Relaxed structures: Hf2TiSe4Te2

In Hf2TiSe4Te2, every Ti atom was replaced by V, Zr or Pt. Each began in the structure of Hf2TiSe4Te2, and the atoms and the lattice relaxed within its symmetry.

Hf2TiSe4Te2 (Cm), relaxed in rev-vdW-DF2 (VASP):
{"group": "Cm", "cell": {"a": 19.395, "b": 3.719, "c": 6.404, "beta": 90.33}, "sites": [["Hf", "2a", 0.1622, 0.5, 0.989], ["Hf", "2a", 0.3341, 0, 0.9818], ["Se", "2a", 0.0514, 0.5, 0.7527], ["Se", "2a", 0.109, 0, 0.2379], ["Se", "2a", 0.2212, 0, 0.7469], ["Se", "2a", 0.3933, 0.5, 0.7528], ["Te", "2a", 0.2772, 0.5, 0.2804], ["Te", "2a", 0.4489, 0, 0.2705], ["Ti", "2a", 0.0028, 0, 0.9881]]}

Hf2VSe4Te2 (Cm), spin-polarized, relaxed in rev-vdW-DF2 (VASP):
{"group": "Cm", "cell": {"a": 19.193, "b": 3.675, "c": 6.385, "beta": 90.04}, "sites": [["Hf", "2a", 0.1593, 0.5, 0.0069], ["Hf", "2a", 0.3354, 0, 0.0233], ["Se", "2a", 0.0499, 0.5, 0.2471], ["Se", "2a", 0.108, 0, 0.7535], ["Se", "2a", 0.2206, 0, 0.2515], ["Se", "2a", 0.3951, 0.5, 0.2537], ["Te", "2a", 0.278, 0.5, 0.7181], ["Te", "2a", 0.4503, 0, 0.7333], ["V", "2a", 0.0034, 0, 0.0126]]}

Hf2ZrSe4Te2 (Cm), relaxed in rev-vdW-DF2 (VASP):
{"group": "Cm", "cell": {"a": 19.792, "b": 3.793, "c": 6.417, "beta": 90.02}, "sites": [["Hf", "2a", 0.1645, 0.5, 0.0096], ["Hf", "2a", 0.3325, 0, 0.0139], ["Se", "2a", 0.0572, 0.5, 0.2592], ["Se", "2a", 0.1121, 0, 0.7633], ["Se", "2a", 0.2222, 0, 0.2481], ["Se", "2a", 0.3881, 0.5, 0.2476], ["Te", "2a", 0.2761, 0.5, 0.721], ["Te", "2a", 0.445, 0, 0.7219], ["Zr", "2a", 0.0023, 0, 0.0153]]}

Hf2PtSe4Te2 (Cm), relaxed in rev-vdW-DF2 (VASP):
{"group": "Cm", "cell": {"a": 19.056, "b": 3.823, "c": 6.375, "beta": 91.74}, "sites": [["Hf", "2a", 0.1527, 0.5, 0.0019], ["Hf", "2a", 0.3271, 0, 0.025], ["Pt", "2a", 0.0107, 0, 0.0053], ["Se", "2a", 0.0536, 0.5, 0.2589], ["Se", "2a", 0.1096, 0, 0.74], ["Se", "2a", 0.2167, 0, 0.2495], ["Se", "2a", 0.4, 0.5, 0.235], ["Te", "2a", 0.2782, 0.5, 0.7198], ["Te", "2a", 0.4515, 0, 0.7645]]}

Hf2ZrSe4Te2 (Cm), held on the lattice of Hf2TiSe4Te2, relaxed in r2SCAN+D3(BJ) (VASP):
{"group": "Cm", "cell": {"a": 19.519, "b": 3.748, "c": 6.427, "beta": 90.21}, "sites": [["Hf", "2a", 0.1676, 0.5, 0.0125], ["Hf", "2a", 0.3352, 0, 0.0098], ["Se", "2a", 0.1126, 0, 0.2465], ["Se", "2a", 0.2781, 0.5, 0.2473], ["Se", "2a", 0.3875, 0.5, 0.7653], ["Se", "2a", 0.4429, 0, 0.2585], ["Te", "2a", 0.0545, 0.5, 0.7227], ["Te", "2a", 0.2236, 0, 0.7218], ["Zr", "2a", 0.498, 0.5, 0.0156]]}

Hf2ZrSe4Te2 (Cm), held on the lattice of Hf2TiSe4Te2, relaxed in rev-vdW-DF2 (VASP):
{"group": "Cm", "cell": {"a": 19.396, "b": 3.719, "c": 6.403, "beta": 90.32}, "sites": [["Hf", "2a", 0.1645, 0.5, 0.9905], ["Hf", "2a", 0.3325, 0, 0.9858], ["Se", "2a", 0.0568, 0.5, 0.7353], ["Se", "2a", 0.1126, 0, 0.2429], ["Se", "2a", 0.2216, 0, 0.7461], ["Se", "2a", 0.3878, 0.5, 0.7463], ["Te", "2a", 0.2767, 0.5, 0.284], ["Te", "2a", 0.4454, 0, 0.2837], ["Zr", "2a", 0.0022, 0, 0.9852]]}
